Computed properties of V2MnPd6 (C2/m)

The starting structure is a calculated one from the Alexandria database (agm003491288).

Method
VASP relaxed the cell in r2SCAN, with PBE PAW potentials (V_sv, Mn_pv, Pd), a 500 eV cutoff, Gaussian smearing of 0.1 eV. That geometry also served for all-electron LDA (VWN) (FLEUR). A copy was also relaxed with the machine-learned potential SevenNet-l3i5.

Computing times, on virtual CPUs of a shared Intel Xeon server
Method | k-points | One run
r2SCAN (VASP) | 9×9×4 | not given
LDA (VWN) (FLEUR) | 9×9×4 | 18 min on 8 CPUs
TM (VASP) | 9×9×4 | not given
SevenNet-l3i5 | n/a | 1.1 s on 1 CPU
PBEsol+DMFT (w2dynamics) | 10×10×4 | not given
One run is the wall time to compute the 9-atom cell from scratch, at fixed geometry with those k-points, plus any analysis of its bands, orbitals and charges, which differs between methods. DMFT's k-points and times are for primitive cells, which can have fewer atoms, and one run covers its bands and all the iterations of its loop.

r2SCAN tends to overstate a metal's moments. The formation energy's elemental references include antiferromagnetic fcc Mn. The density of states is a broadened average over interpolated bands, and can be 20% or more from the value at the Fermi level itself. The spins were started parallel, and another order may lie lower.

Structure
data_V2MnPd6
_symmetry_space_group_name_H-M 'C2/m'
_symmetry_Int_Tables_number 12
_cell_length_a 8.556
_cell_length_b 3.885
_cell_length_c 8.205
_cell_angle_alpha 90
_cell_angle_beta 104.76
_cell_angle_gamma 90
loop_
_atom_site_label
_atom_site_fract_x
_atom_site_fract_y
_atom_site_fract_z
V1 0.6885 0 0.242
Mn1 0 0 0
Pd1 0.0068 0 0.3181
Pd2 0.334 0 0.4405
Pd3 0.3374 0 0.103

Stability
At 0 K, SevenNet-l3i5 finds a vibration that is very soft or unstable.

Properties
Formation energy (eV/atom): r2SCAN gives −0.260, SevenNet-l3i5 gives −0.214
Spin moment per atom (μB): r2SCAN gives 0.75, LDA (VWN) gives 0.39
Volume per atom (Å³): r2SCAN gives 14.65, SevenNet-l3i5 gives 14.63
Bulk modulus (GPa): SevenNet-l3i5 gives 134
Density of states at E_F (states/eV per atom): r2SCAN gives 0.85, LDA (VWN) gives 0.96

It has no band gap in r2SCAN, and the states at the Fermi level are mainly V d and Pd d. Dynamical mean-field theory (PBEsol+DMFT in w2dynamics; U = 6 eV and J = 0.76 eV on Mn d; U = 5.1 eV and J = 0.7 eV on Pd d; U = 4.9 eV and J = 0.64 eV on V d) describes the paramagnet at 600 K. Such results depend on U and J. The paramagnet is a metal whose carriers scatter off the localised d electrons of Mn, so no mass enhancement is given. It has unscreened d moments of up to 3.9 μB.